Relaxed structures: Ta5Fe

In Ta5Fe, a fraction x of the Ta atoms was replaced by Nb. Every composition used one cell of 6 atoms with 5 of these sites, and the atoms and the lattice relaxed.

Ta5Fe (C2/m), spin-polarized, relaxed in PBEsol:
{"group": "C2/m", "cell": {"a": 10.125, "b": 3.218, "c": 6.354, "beta": 108.65}, "sites": [["Fe", "2c", 0, 0, 0.5], ["Ta", "2a", 0, 0, 0], ["Ta", "4i", 0.1597, 0.5, 0.3388], ["Ta", "4i", 0.1628, 0.5, 0.8226]]}

Ta5Fe (C2/m), spin-polarized, relaxed in HSE06:
{"group": "C2/m", "cell": {"a": 10.471, "b": 3.288, "c": 6.375, "beta": 109.6}, "sites": [["Fe", "2c", 0, 0, 0.5], ["Ta", "2a", 0, 0, 0], ["Ta", "4i", 0.1626, 0.5, 0.3331], ["Ta", "4i", 0.1627, 0.5, 0.8248]]}

Ta5Fe (C2/m), spin-polarized, relaxed in HSE12s (doubtful):
{"group": "C2/m", "cell": {"a": 10.441, "b": 3.36, "c": 6.379, "beta": 109.59}, "sites": [["Fe", "2c", 0, 0, 0.5], ["Ta", "2a", 0, 0, 0], ["Ta", "4i", 0.1627, 0.5, 0.8284], ["Ta", "4i", 0.167, 0.5, 0.3304]]}

Ta4NbFe (C2/m), spin-polarized, relaxed in PBEsol:
{"group": "C2/m", "cell": {"a": 10.155, "b": 3.208, "c": 6.33, "beta": 108.51}, "sites": [["Fe", "2c", 0, 0, 0.5], ["Nb", "2a", 0, 0, 0], ["Ta", "4i", 0.16, 0.5, 0.3375], ["Ta", "4i", 0.1608, 0.5, 0.8227]]}

Ta4NbFe (C2/m), spin-polarized, relaxed in HSE06:
{"group": "C2/m", "cell": {"a": 10.507, "b": 3.268, "c": 6.361, "beta": 109.66}, "sites": [["Fe", "2c", 0, 0, 0.5], ["Nb", "2a", 0, 0, 0], ["Ta", "4i", 0.1607, 0.5, 0.8245], ["Ta", "4i", 0.1619, 0.5, 0.3309]]}

Ta4NbFe (C2/m), spin-polarized, relaxed in HSE12s (doubtful):
{"group": "C2/m", "cell": {"a": 10.488, "b": 3.341, "c": 6.355, "beta": 109.41}, "sites": [["Fe", "2c", 0, 0, 0.5], ["Nb", "2a", 0, 0, 0], ["Ta", "4i", 0.1608, 0.5, 0.829], ["Ta", "4i", 0.1664, 0.5, 0.3286]]}

Ta2Nb3Fe (Cm), spin-polarized, relaxed in PBEsol:
{"group": "Cm", "cell": {"a": 10.074, "b": 3.223, "c": 6.347, "beta": 108.08}, "sites": [["Fe", "2a", 0.0001, 0, 0.5017], ["Nb", "2a", 0.1619, 0.5, 0.8222], ["Nb", "2a", 0.1623, 0.5, 0.3385], ["Nb", "2a", 0.3363, 0, 0.1759], ["Ta", "2a", 0.3394, 0, 0.6599], ["Ta", "2a", 0.5, 0.5, 0.002]]}

Ta2Nb3Fe (Cm), spin-polarized, relaxed in HSE06:
{"group": "Cm", "cell": {"a": 10.291, "b": 3.297, "c": 6.351, "beta": 106.66}, "sites": [["Fe", "2a", 0.0004, 0, 0.5007], ["Nb", "2a", 0.1621, 0.5, 0.3342], ["Nb", "2a", 0.1656, 0.5, 0.8298], ["Nb", "2a", 0.3325, 0, 0.1686], ["Ta", "2a", 0.0004, 0, 0.0023], ["Ta", "2a", 0.3391, 0, 0.6645]]}

Ta2Nb3Fe (Cm), spin-polarized, relaxed in HSE12s (doubtful):
{"group": "Cm", "cell": {"a": 10.385, "b": 3.343, "c": 6.418, "beta": 109.4}, "sites": [["Fe", "2a", 0.4991, 0.5, 0.4996], ["Nb", "2a", 0.1641, 0.5, 0.8306], ["Nb", "2a", 0.3307, 0, 0.6699], ["Nb", "2a", 0.3376, 0, 0.1706], ["Ta", "2a", 0.169, 0.5, 0.3316], ["Ta", "2a", 0.4996, 0.5, 0.9976]]}

TaNb4Fe (C2/m), spin-polarized, relaxed in PBEsol:
{"group": "C2/m", "cell": {"a": 10.082, "b": 3.222, "c": 6.357, "beta": 108.57}, "sites": [["Fe", "2c", 0, 0, 0.5], ["Nb", "4i", 0.1626, 0.5, 0.3393], ["Nb", "4i", 0.1626, 0.5, 0.8228], ["Ta", "2a", 0, 0, 0]]}

TaNb4Fe (C2/m), spin-polarized, relaxed in HSE06:
{"group": "C2/m", "cell": {"a": 10.403, "b": 3.298, "c": 6.4, "beta": 110.06}, "sites": [["Fe", "2c", 0, 0, 0.5], ["Nb", "4i", 0.1634, 0.5, 0.8274], ["Nb", "4i", 0.1657, 0.5, 0.3344], ["Ta", "2a", 0, 0, 0]]}

TaNb4Fe (C2/m), spin-polarized, relaxed in HSE12s (doubtful):
{"group": "C2/m", "cell": {"a": 10.392, "b": 3.338, "c": 6.437, "beta": 110.08}, "sites": [["Fe", "2c", 0, 0, 0.5], ["Nb", "4i", 0.1635, 0.5, 0.8303], ["Nb", "4i", 0.1698, 0.5, 0.3321], ["Ta", "2a", 0, 0, 0]]}

Nb5Fe (C2/m), spin-polarized, relaxed in r2SCAN:
{"group": "C2/m", "cell": {"a": 10.295, "b": 3.267, "c": 6.376, "beta": 108.51}, "sites": [["Fe", "2c", 0, 0, 0.5], ["Nb", "2a", 0, 0, 0], ["Nb", "4i", 0.1613, 0.5, 0.8244], ["Nb", "4i", 0.162, 0.5, 0.3363]]}

Nb5Fe (C2/m), spin-polarized, relaxed in HSE06:
{"group": "C2/m", "cell": {"a": 10.436, "b": 3.286, "c": 6.371, "beta": 109.91}, "sites": [["Fe", "2c", 0, 0, 0.5], ["Nb", "2a", 0, 0, 0], ["Nb", "4i", 0.1614, 0.5, 0.8271], ["Nb", "4i", 0.165, 0.5, 0.3325]]}

Nb5Fe (C2/m), spin-polarized, relaxed in HSE12s (doubtful):
{"group": "C2/m", "cell": {"a": 10.426, "b": 3.323, "c": 6.417, "beta": 109.93}, "sites": [["Fe", "2c", 0, 0, 0.5], ["Nb", "2a", 0, 0, 0], ["Nb", "4i", 0.1612, 0.5, 0.8306], ["Nb", "4i", 0.1695, 0.5, 0.3302]]}
